Relaxed structures: CaLa3Pt2Si2

In CaLa3Pt2Si2, every Pt atom was replaced by Ni, Rh, Pd or Au. Each began in the structure of CaLa3Pt2Si2, and the atoms and the lattice relaxed within its symmetry.

CaLa3Ni2Si2 (P1), relaxed in PBEsol:
16
Lattice="-5.29 4.1653 -0.2038 -5.3531 -4.2476 -0.1483 3.8236 -0.0255 8.2966" pbc="T T T"
La -4.096 -3.237 0.613
La -4.061 1.038 0.639
Ni -6.542 0.962 1.528
Ni -1.229 1.011 1.675
Si -7.35 -1.131 1.918
Si -2.009 -1.093 2.061
La -4.734 -1.138 3.404
La -4.722 3.115 3.393
Ca -2.017 1.034 4.439
La -2.073 -3.205 4.572
Si -4.717 1.012 5.785
Si 0.475 1.002 6.005
Ni -5.454 -1.099 6.214
Ni -0.319 -1.084 6.423
La -2.779 -1.094 7.303
Ca -2.89 3.048 7.291

CaLa3Rh2Si2 (P1), relaxed in PBEsol:
16
Lattice="-5.3971 4.2946 -0.0686 -5.4582 -4.3729 -0.0423 3.7134 0.0015 8.1638" pbc="T T T"
La -4.147 -3.331 0.637
La -4.075 1.035 0.67
Rh -6.539 0.966 1.674
Rh -1.168 1.014 1.656
Si -7.627 -1.186 2.118
Si -2.196 -1.165 2.137
La -4.95 -1.141 3.525
La -4.942 3.271 3.494
Ca -2.151 1.103 4.501
La -2.176 -3.338 4.573
Si -4.894 1.152 5.84
Si 0.433 1.041 5.926
Rh -5.785 -1.068 6.201
Rh -0.663 -1.067 6.451
La -3.073 -1.07 7.358
Ca -3.133 3.173 7.37

CaLa3Pd2Si2 (P1), relaxed in PBEsol:
16
Lattice="-5.7925 4.3341 0.2227 -5.8077 -4.3522 0.2363 3.5461 -0.0065 7.7077" pbc="T T T"
La -4.286 -3.268 0.683
La -4.253 1.081 0.699
Pd -1.479 1.084 1.769
Pd -7.239 1.054 1.989
Si -2.696 -1.113 2.334
Si -8.499 -1.091 2.565
La -5.554 -1.112 3.541
La -5.564 3.263 3.496
Ca -2.504 1.11 4.595
La -2.548 -3.302 4.669
Si 0.396 1.058 5.57
Si -5.347 1.092 5.768
Pd -0.786 -1.099 6.152
Pd -6.532 -1.09 6.372
La -3.713 -1.068 7.405
Ca -3.76 3.202 7.442

CaLa3Au2Si2 (P1), relaxed in PBEsol:
16
Lattice="-5.9972 4.3398 0.3594 -6.0111 -4.355 0.368 3.4924 -0.0025 7.6592" pbc="T T T"
La -4.438 -3.259 0.761
La -4.4 1.082 0.76
Au -1.435 1.076 1.78
Au -7.398 1.088 2.119
Si -2.901 -1.107 2.456
Si -8.92 -1.072 2.783
La -5.819 -1.11 3.671
La -5.816 3.249 3.667
La -2.747 -3.281 4.725
Ca -2.686 1.093 4.69
Si 0.399 1.096 5.577
Si -5.61 1.055 5.901
Au -1.043 -1.075 6.213
Au -7.148 -1.124 6.59
La -4.044 -1.066 7.534
Ca -4.045 3.215 7.578

CaLa3Ni2Si2 (P1), held on the lattice of CaLa3Pt2Si2, relaxed in r2SCAN:
16
Lattice="-5.7083 4.3468 0.0727 -5.7261 -4.3691 0.0808 3.7157 -0.0001 8.1286" pbc="T T T"
La -4.297 -3.295 0.602
La -4.246 1.106 0.628
Ni -1.666 1.094 1.822
Ni -7.398 1.075 2.012
Si -2.462 -1.083 2.243
Si -8.201 -1.109 2.379
La -5.331 -1.117 3.577
La -5.371 3.261 3.581
La -2.33 -3.303 4.75
Ca -2.342 1.111 4.652
Si -5.173 1.087 5.942
Si 0.433 1.054 5.877
Ni -0.428 -1.109 6.267
Ni -5.952 -1.109 6.408
La -3.4 -1.061 7.625
Ca -3.527 3.22 7.597

CaLa3Ni2Si2 (P1), held on the lattice of CaLa3Pt2Si2, relaxed in PBEsol:
16
Lattice="-5.6518 4.2833 0.0652 -5.6736 -4.311 0.0802 3.6845 -0.0048 8.0161" pbc="T T T"
La -4.274 -3.256 0.632
La -4.234 1.083 0.655
Ni -1.574 1.072 1.777
Ni -7.242 1.046 1.941
Si -2.423 -1.079 2.213
Si -8.101 -1.1 2.322
La -5.274 -1.116 3.524
La -5.295 3.224 3.513
Ca -2.326 1.092 4.578
La -2.322 -3.257 4.662
Si 0.416 1.036 5.814
Si -5.155 1.073 5.865
Ni -0.479 -1.096 6.224
Ni -5.948 -1.091 6.326
La -3.356 -1.061 7.483
Ca -3.482 3.172 7.472
